Relaxed structures: PtCu

Superlattices of PtCu and AgCu were built with (11-20) interfaces. Each has n planes of Pt and then n of Ag, and n was varied. Each stands free: its atoms and lattice relaxed, so the two kinds of layer share one in-plane lattice. The two pure crystals are given unstrained, in the same structure.

PtCu (R-3m), relaxed in WC (GPAW):
{"group": "R-3m", "cell": {"a": 2.714, "c": 12.762}, "sites": [["Cu", "3b", 0, 0, 0.5], ["Pt", "3a", 0, 0, 0]]}

AgPtCu2 (P2/m), 1 + 1 superlattice, relaxed in r2SCAN (VASP):
{"group": "P2/m", "cell": {"a": 4.514, "b": 2.786, "c": 4.782, "beta": 110.42}, "sites": [["Ag", "1a", 0, 0, 0], ["Cu", "1e", 0.5, 0.5, 0], ["Cu", "1g", 0.5, 0, 0.5], ["Pt", "1f", 0, 0.5, 0.5]]}

AgPtCu2 (P2/m), 1 + 1 superlattice, relaxed in PBEsol (VASP):
{"group": "P2/m", "cell": {"a": 4.493, "b": 2.76, "c": 4.733, "beta": 110.21}, "sites": [["Ag", "1a", 0, 0, 0], ["Cu", "1e", 0.5, 0.5, 0], ["Cu", "1g", 0.5, 0, 0.5], ["Pt", "1f", 0, 0.5, 0.5]]}

AgPtCu2 (P2/m), 1 + 1 superlattice, relaxed in WC (GPAW):
{"group": "P2/m", "cell": {"a": 4.509, "b": 2.771, "c": 4.748, "beta": 110.16}, "sites": [["Ag", "1a", 0, 0, 0], ["Cu", "1e", 0.5, 0.5, 0], ["Cu", "1g", 0.5, 0, 0.5], ["Pt", "1f", 0, 0.5, 0.5]]}

AgPtCu2 (P2/c), 2 + 2 superlattice, relaxed in PBEsol (VASP):
{"group": "P2/c", "cell": {"a": 4.514, "b": 5.518, "c": 4.721, "beta": 110.11}, "sites": [["Ag", "2e", 0, 0.3778, 0.25], ["Cu", "2f", 0.5, 0.1212, 0.25], ["Cu", "2f", 0.5, 0.3619, 0.75], ["Pt", "2e", 0, 0.1207, 0.75]]}

AgPtCu2 (P2/m), 3 + 3 superlattice, relaxed in r2SCAN (VASP):
{"group": "P2/m", "cell": {"a": 4.53, "b": 8.375, "c": 4.728, "beta": 109.47}, "sites": [["Ag", "1f", 0, 0.5, 0.5], ["Ag", "2i", 0, 0.332, 0], ["Cu", "1e", 0.5, 0.5, 0], ["Cu", "1g", 0.5, 0, 0.5], ["Cu", "2j", 0.5, 0.1638, 0], ["Cu", "2l", 0.5, 0.3265, 0.5], ["Pt", "1a", 0, 0, 0], ["Pt", "2k", 0, 0.1624, 0.5]]}

AgPtCu2 (P2/m), 3 + 3 superlattice, relaxed in PBEsol (VASP):
{"group": "P2/m", "cell": {"a": 4.515, "b": 8.28, "c": 4.689, "beta": 109.46}, "sites": [["Ag", "1f", 0, 0.5, 0.5], ["Ag", "2i", 0, 0.3322, 0], ["Cu", "1e", 0.5, 0.5, 0], ["Cu", "1g", 0.5, 0, 0.5], ["Cu", "2j", 0.5, 0.1641, 0], ["Cu", "2l", 0.5, 0.3276, 0.5], ["Pt", "1a", 0, 0, 0], ["Pt", "2k", 0, 0.1627, 0.5]]}

AgPtCu2 (P2/c), 4 + 4 superlattice, relaxed in r2SCAN (VASP):
{"group": "P2/c", "cell": {"a": 4.543, "b": 11.111, "c": 4.743, "beta": 109.64}, "sites": [["Ag", "2e", 0, 0.3112, 0.25], ["Ag", "2e", 0, 0.4346, 0.75], ["Cu", "2f", 0.5, 0.0631, 0.75], ["Cu", "2f", 0.5, 0.1834, 0.25], ["Cu", "2f", 0.5, 0.3064, 0.75], ["Cu", "2f", 0.5, 0.4411, 0.25], ["Pt", "2e", 0, 0.061, 0.25], ["Pt", "2e", 0, 0.1831, 0.75]]}

AgPtCu2 (P2/c), 4 + 4 superlattice, relaxed in PBEsol (VASP):
{"group": "P2/c", "cell": {"a": 4.521, "b": 11.003, "c": 4.702, "beta": 109.59}, "sites": [["Ag", "2e", 0, 0.3114, 0.25], ["Ag", "2e", 0, 0.435, 0.75], ["Cu", "2f", 0.5, 0.0629, 0.75], ["Cu", "2f", 0.5, 0.1841, 0.25], ["Cu", "2f", 0.5, 0.3072, 0.75], ["Cu", "2f", 0.5, 0.4401, 0.25], ["Pt", "2e", 0, 0.0611, 0.25], ["Pt", "2e", 0, 0.1835, 0.75]]}

AgCu (R-3m), relaxed in PBEsol (VASP):
{"group": "R-3m", "cell": {"a": 2.751, "c": 12.995}, "sites": [["Ag", "3a", 0, 0, 0], ["Cu", "3b", 0, 0, 0.5]]}

AgCu (R-3m), relaxed in WC (GPAW):
{"group": "R-3m", "cell": {"a": 2.762, "c": 13.025}, "sites": [["Ag", "3a", 0, 0, 0], ["Cu", "3b", 0, 0, 0.5]]}
